Tetragonal Sr4MgZn3 from first principles

Sr4MgZn3 was built from Sr4MgZn3 (P4/mmm) by rearranging the Mg and Zn atoms into a pattern of space group I41/amd.

We optimised the atoms and lattice with plane-wave r2SCAN in VASP, keeping the symmetry. For comparison we relaxed it with PBEsol (VASP) and the machine-learned potential PET-OMAD-S.

Computing times, on virtual CPUs of a shared Intel Xeon server
Method | k-points | One run
r2SCAN (VASP) | 4×4×4 | not given
r2SCAN (GPAW) | 4×4×4 | 36 min on 8 CPUs
PBEsol (VASP) | 4×4×4 | not given
PET-OMAD-S | n/a | under 1 s on 1 CPU
One run is the wall time to compute the 16-atom cell from scratch, at fixed geometry with those k-points, plus any analysis of its bands, orbitals and charges, which differs between methods.

The density of states is a broadened average over interpolated bands, and can be 20% or more from the value at the Fermi level itself.

Property | Method and value
Formation energy (eV/atom) | r2SCAN gives −0.117, PBEsol gives −0.104, PET-OMAD-S gives −0.116
Volume per atom (Å³) | r2SCAN gives 30.90, PBEsol gives 29.55, PET-OMAD-S gives 29.47
Bulk modulus (GPa) | PET-OMAD-S gives 26
Density of states within 0.4 eV of E_F (states/eV per atom) | r2SCAN gives 0.74, PBEsol gives 0.75

It has no band gap in r2SCAN, and the states at the Fermi level are mainly Zn p and Sr d.

At 0 K, PET-OMAD-S finds no imaginary vibration in a supercell of 64 atoms. In r2SCAN another ordering, of space group Cmmm, lies 10 meV/atom lower.

The crystal is tetragonal (I41/amd). Its primitive cell in extended XYZ format, in Å:
16
Lattice="-5.6066 5.6066 0 -5.6066 -5.6066 0 5.6066 0 7.8637" pbc="T T T"
Mg 0 0 0
Mg -2.803 -2.803 3.932
Zn -5.607 0 0
Zn 0 0 3.769
Zn -5.607 0 4.095
Zn -2.803 -2.803 0.163
Zn -2.803 -2.803 7.701
Zn -2.803 2.803 3.932
Sr -5.683 -2.727 1.966
Sr -5.53 2.727 1.966
Sr -0.076 2.727 5.898
Sr 0.076 -2.727 5.898
Sr -8.333 -0.076 1.966
Sr -2.88 0.076 1.966
Sr 2.727 -0.076 5.898
Sr -2.727 0.076 5.898